Relaxed structures: ZnAl2

The amount of Ga in strained ZnAl2 was varied, by putting it in place of one Al atom in cells of 27, 12 and 6 atoms. In each cell the atoms and the lattice normal to the strained plane relaxed.

ZnAl2 (P-3m1), under -3% of biaxial strain in the (0001) plane ({111} on the underlying cubic axes), relaxed in LDA (Quantum ESPRESSO):
{"group": "P-3m1", "cell": {"a": 2.741, "c": 6.842}, "sites": [["Al", "2d", "1/3", "2/3", 0.8292], ["Zn", "1b", 0, 0, 0.5]]}

ZnAl2 (P-3m1), under -3% of biaxial strain in the (0001) plane ({111} on the underlying cubic axes), relaxed in SCAN (GPAW):
{"group": "P-3m1", "cell": {"a": 2.741, "c": 6.948}, "sites": [["Al", "2d", "1/3", "2/3", 0.8287], ["Zn", "1b", 0, 0, 0.5]]}

Ga substituting for Al in ZnAl2 (P-3m1), under -3% of biaxial strain in the (0001) plane ({111} on the underlying cubic axes), 5.56% Ga, relaxed in PBE (VASP):
{"group": "R3m", "cell": {"a": 8.223, "c": 21.562}, "sites": [["Al", "3a", 0, 0, 0.1668], ["Al", "3a", 0, 0, 0.5006], ["Al", "9b", 0.1109, 0.5554, 0.3875], ["Al", "9b", 0.1109, 0.5554, 0.0553], ["Al", "9b", 0.111, 0.5555, 0.7221], ["Al", "18c", 0, 0.3335, 0.8337], ["Ga", "3a", 0, 0, 0.8336], ["Zn", "9b", 0.2218, 0.4435, 0.6124], ["Zn", "9b", 0.2221, 0.4441, 0.2771], ["Zn", "9b", 0.2221, 0.4443, 0.9444]]}

Ga substituting for Al in ZnAl2 (P-3m1), under -3% of biaxial strain in the (0001) plane ({111} on the underlying cubic axes), 12.5% Ga, relaxed in PBE (VASP):
{"group": "P3m1", "cell": {"a": 5.482, "c": 7.186}, "sites": [["Al", "1c", "2/3", "1/3", 0.1634], ["Al", "3d", 0.1673, 0.3345, 0.1705], ["Al", "3d", 0.5, 0.0001, 0.8314], ["Ga", "1a", 0, 0, 0.8356], ["Zn", "1b", "1/3", "2/3", 0.5027], ["Zn", "3d", 0.3351, 0.1676, 0.4975]]}

Ga substituting for Al in ZnAl2 (P-3m1), under -3% of biaxial strain in the (0001) plane ({111} on the underlying cubic axes), 25% Ga, relaxed in PBE (VASP):
6
Lattice="1.3704 -2.3737 0 1.3704 2.3737 0 0 0 14.5972" pbc="T T T"
Al 1.37 -0.791 1.181
Zn 0 0 3.564
Ga 1.37 0.791 6.083
Al 1.37 -0.791 8.602
Zn 0 0 10.993
Al 1.37 0.791 13.369

Ga substituting for Al in ZnAl2 (P-3m1), under -3% of biaxial strain in the (0001) plane ({111} on the underlying cubic axes), 25% Ga, relaxed in LDA (Quantum ESPRESSO):
6
Lattice="1.3704 -2.3737 0 1.3704 2.3737 0 0 0 13.7762" pbc="T T T"
Al 1.37 -0.791 1.163
Zn 0 0 3.419
Ga 1.37 0.791 5.724
Al 1.37 -0.791 8.085
Zn 0 0 10.342
Al 1.37 0.791 12.597

Ga substituting for Al in ZnAl2 (P-3m1), under -3% of biaxial strain in the (0001) plane ({111} on the underlying cubic axes), 25% Ga, relaxed in SCAN (GPAW):
6
Lattice="1.3704 -2.3737 0 1.3704 2.3737 0 0 0 14.0155" pbc="T T T"
Al 1.37 -0.791 1.178
Zn 0 0 3.464
Ga 1.37 0.791 5.831
Al 1.37 -0.791 8.235
Zn 0 0 10.526
Al 1.37 0.791 12.812
